Tetragonal HfPdAgAl from first principles

This crystal was modelled from HfPdAuAl (F-43m) by replacing Au by Ag, then rearranging the Pd and Ag atoms into a pattern of space group P-42m.

Method
Our DFT code relaxed the cell in r2SCAN, with our DFT code's soft PAW datasets, plane waves to 500 eV, Gaussian smearing of 0.1 eV. That geometry also served for the hybrid HSE06 (our DFT code). A copy was also relaxed with the machine-learned potential MACE-MPA-0.

Computing times, on virtual CPUs of a shared AMD EPYC server
Method | k-points | One run
r2SCAN (our DFT code) | 5×5×5 | 2.1 min on 1 CPU
r2SCAN (GPAW) | 5×5×5 | not given
MVS (VASP) | 5×5×5 | not given
HSE06 (our DFT code) | 5×5×5 | 1.8 min on 12 CPUs
MACE-MPA-0 | n/a | under 1 s on 1 CPU
One run is the wall time to compute the 16-atom cell from scratch, at fixed geometry with those k-points, plus any analysis of its bands, orbitals and charges, which differs between methods.

HSE06 tends to make a metal's bands too wide and its moments too large, so a GGA is often nearer to measurement. The density of states is a broadened average over interpolated bands, and can be 20% or more from the value at the Fermi level itself. The k-mesh alone can make changes of about 3% in the density of states, so its trend here is hardly resolved.

Structure
data_HfPdAgAl
_symmetry_space_group_name_H-M 'P-42m'
_symmetry_Int_Tables_number 111
_cell_length_a 6.379
_cell_length_b 6.379
_cell_length_c 6.656
_cell_angle_alpha 90
_cell_angle_beta 90
_cell_angle_gamma 90
loop_
_atom_site_label
_atom_site_fract_x
_atom_site_fract_y
_atom_site_fract_z
Al1 0.2493 0.7507 0.2455
Pd1 0 0 0.5
Pd2 0 0.5 0
Ag1 0.5 0.5 0.5
Hf1 0.2509 0.2509 0.243
Pd3 0.5 0.5 0
Ag2 0 0.5 0.5
Ag3 0 0 0

Properties
Method | Formation energy (eV/atom) | Volume per atom (Å³) | Density of states within 0.4 eV of E_F (states/eV per atom)
r2SCAN | −0.471 | 16.93 | 0.38
HSE06 | n/a | n/a | 0.31
MACE-MPA-0 | −0.475 | 17.27 | n/a

It has no band gap in r2SCAN. It has none in HSE06 either.

Stability
At 0 K, MACE-MPA-0 finds it unstable, with imaginary vibration at the zone centre (down to 29i cm⁻¹). In r2SCAN another ordering, of space group P-43m, lies 6 meV/atom lower.